Relaxed structures: BeZn2SSe2

Films of BeZn2SSe2 with (11-20) faces were cut to different thicknesses. Each has the bulk's composition, and bare surfaces. Indices refer to the conventional cell of the ordered crystal (P3m1). The in-plane lattice was held at the bulk's, and all atoms relaxed.

The (11-20) surface of BeZn2SSe2 (P3m1), 3.8 Å film, relaxed in r2SCAN:
12
Lattice="9.441 0 0 0 6.6258 0 0 0 14.9006" pbc="T T F"
Se 5.253 1.07 6.225
Se 8.512 5.239 6.173
S 2.386 3.104 6.805
Be 3.295 1.303 7.144
Zn 6.341 5.744 7.076
Zn 0.175 3.418 7.261
Zn 0.175 0.105 7.64
Zn 6.341 2.431 7.825
Be 3.295 4.616 7.756
S 2.386 6.417 8.095
Se 8.512 1.926 8.727
Se 5.253 4.382 8.675

The (11-20) surface of BeZn2SSe2 (P3m1), 3.8 Å film, relaxed in PBEsol:
12
Lattice="9.387 0 0 0 6.5832 0 0 0 14.9006" pbc="T T F"
Se 5.22 1.056 6.214
Se 8.463 5.21 6.167
S 2.374 3.088 6.782
Zn 6.303 5.701 7.087
Be 3.278 1.296 7.153
Zn 0.175 3.399 7.262
Zn 0.175 0.107 7.639
Be 3.278 4.588 7.748
Zn 6.303 2.41 7.814
S 2.374 6.379 8.118
Se 8.463 1.918 8.734
Se 5.22 4.347 8.687

The (11-20) surface of BeZn2SSe2 (P3m1), 5.7 Å film, relaxed in r2SCAN:
18
Lattice="9.441 0 0 0 6.6258 0 0 0 16.8013" pbc="T T F"
Se 8.715 5.54 6.224
Se 5.228 1.113 6.25
S 2.473 3.18 6.653
Zn 0.234 3.473 6.849
Zn 6.393 5.73 6.759
Be 3.209 1.286 7.024
Zn 6.026 2.011 8.401
Se 8.501 2.058 8.401
Be 3.072 4.235 8.401
Se 5.319 4.337 8.401
Zn 0.038 6.447 8.401
S 2.429 6.526 8.401
Be 3.209 1.286 9.778
Zn 0.234 3.473 9.952
Zn 6.393 5.73 10.042
S 2.473 3.18 10.148
Se 5.228 1.113 10.551
Se 8.715 5.54 10.578

The (11-20) surface of BeZn2SSe2 (P3m1), 5.7 Å film, relaxed in PBEsol:
18
Lattice="9.387 0 0 0 6.5832 0 0 0 16.8013" pbc="T T F"
Se 5.196 1.114 6.247
Se 8.673 5.511 6.223
S 2.467 3.163 6.659
Zn 6.364 5.7 6.781
Zn 0.237 3.453 6.876
Be 3.194 1.276 7.05
Zn 5.971 1.984 8.401
Se 8.44 2.031 8.401
Be 3.043 4.23 8.401
Se 5.282 4.306 8.401
Zn 0.033 6.388 8.401
S 2.412 6.46 8.401
Be 3.194 1.276 9.751
Zn 0.237 3.453 9.925
Zn 6.364 5.7 10.02
S 2.467 3.163 10.142
Se 5.196 1.114 10.555
Se 8.673 5.511 10.578

The (11-20) surface of BeZn2SSe2 (P3m1), 7.6 Å film, relaxed in r2SCAN:
24
Lattice="9.441 0 0 0 6.6258 0 0 0 18.7019" pbc="T T F"
Se 8.689 5.523 6.124
Se 5.21 1.111 6.187
S 2.484 3.196 6.764
Zn 6.401 5.772 6.808
Zn 0.254 3.539 6.934
Be 3.255 1.31 7.128
Zn 6.136 2.099 8.193
Zn 0.079 6.5 8.195
Se 8.578 2.097 8.449
Be 3.078 4.319 8.415
Se 5.32 4.373 8.425
S 2.442 6.542 8.437
Be 3.078 1.006 10.287
Se 5.32 1.06 10.277
S 2.442 3.229 10.264
Se 8.578 5.41 10.253
Zn 0.079 3.187 10.507
Zn 6.136 5.412 10.508
Be 3.255 4.623 11.574
Zn 0.254 0.226 11.768
Zn 6.401 2.46 11.894
S 2.484 6.509 11.938
Se 5.21 4.424 12.515
Se 8.689 2.21 12.578

The (11-20) surface of BeZn2SSe2 (P3m1), 7.6 Å film, relaxed in PBEsol:
24
Lattice="9.387 0 0 0 6.5832 0 0 0 18.7019" pbc="T T F"
Se 8.643 5.492 6.127
Se 5.178 1.11 6.186
S 2.481 3.18 6.774
Zn 6.369 5.744 6.836
Zn 0.259 3.523 6.964
Be 3.244 1.303 7.162
Zn 6.094 2.077 8.195
Zn 0.077 6.447 8.199
Be 3.05 4.3 8.431
Se 5.283 4.342 8.435
Se 8.524 2.077 8.461
S 2.427 6.487 8.452
S 2.427 3.196 10.25
Se 8.524 5.368 10.241
Be 3.05 1.008 10.271
Se 5.283 1.05 10.267
Zn 0.077 3.155 10.503
Zn 6.094 5.369 10.506
Be 3.244 4.595 11.54
Zn 0.259 0.232 11.738
Zn 6.369 2.453 11.866
S 2.481 6.472 11.928
Se 5.178 4.402 12.516
Se 8.643 2.2 12.575

The (11-20) surface of BeZn2SSe2 (P3m1), 9.5 Å film, relaxed in r2SCAN:
30
Lattice="9.441 0 0 0 6.6258 0 0 0 20.6025" pbc="T T F"
Se 8.728 5.577 6.124
Se 5.187 1.127 6.196
Zn 6.422 5.801 6.747
S 2.492 3.207 6.815
Zn 0.264 3.569 6.881
Be 3.255 1.318 7.179
Zn 6.107 2.107 8.223
Zn 0.102 6.517 8.235
Se 8.554 2.103 8.341
Se 5.333 4.388 8.343
Be 3.089 4.317 8.488
S 2.45 6.552 8.513
Be 3.049 1.02 10.301
Se 5.293 1.073 10.301
Zn 0.096 3.194 10.301
S 2.467 3.258 10.301
Zn 6.252 5.457 10.301
Se 8.689 5.47 10.301
Be 3.089 4.317 12.114
S 2.45 6.552 12.09
Se 8.554 2.103 12.261
Se 5.333 4.388 12.259
Zn 6.107 2.107 12.379
Zn 0.102 6.517 12.368
Be 3.255 1.318 13.423
Zn 0.264 3.569 13.721
S 2.492 3.207 13.787
Zn 6.422 5.801 13.855
Se 5.187 1.127 14.406
Se 8.728 5.577 14.479

The (11-20) surface of BeZn2SSe2 (P3m1), 9.5 Å film, relaxed in PBEsol:
30
Lattice="9.387 0 0 0 6.5832 0 0 0 20.6025" pbc="T T F"
Se 8.684 5.547 6.133
Se 5.154 1.129 6.202
S 2.49 3.19 6.835
Zn 6.392 5.775 6.778
Zn 0.268 3.552 6.919
Be 3.247 1.31 7.222
Zn 6.062 2.087 8.233
Zn 0.104 6.464 8.242
Se 8.498 2.08 8.355
Se 5.296 4.36 8.354
Be 3.063 4.302 8.507
S 2.436 6.495 8.532
Be 3.018 1.022 10.301
Se 5.252 1.064 10.301
Zn 0.096 3.166 10.301
S 2.455 3.229 10.301
Zn 6.218 5.418 10.301
Se 8.641 5.433 10.301
Be 3.063 4.302 12.095
S 2.436 6.495 12.07
Se 8.498 2.08 12.248
Se 5.296 4.36 12.249
Zn 6.062 2.087 12.37
Zn 0.104 6.464 12.361
Be 3.247 1.31 13.38
Zn 0.268 3.552 13.684
S 2.49 3.19 13.768
Zn 6.392 5.775 13.824
Se 5.154 1.129 14.4
Se 8.684 5.547 14.469
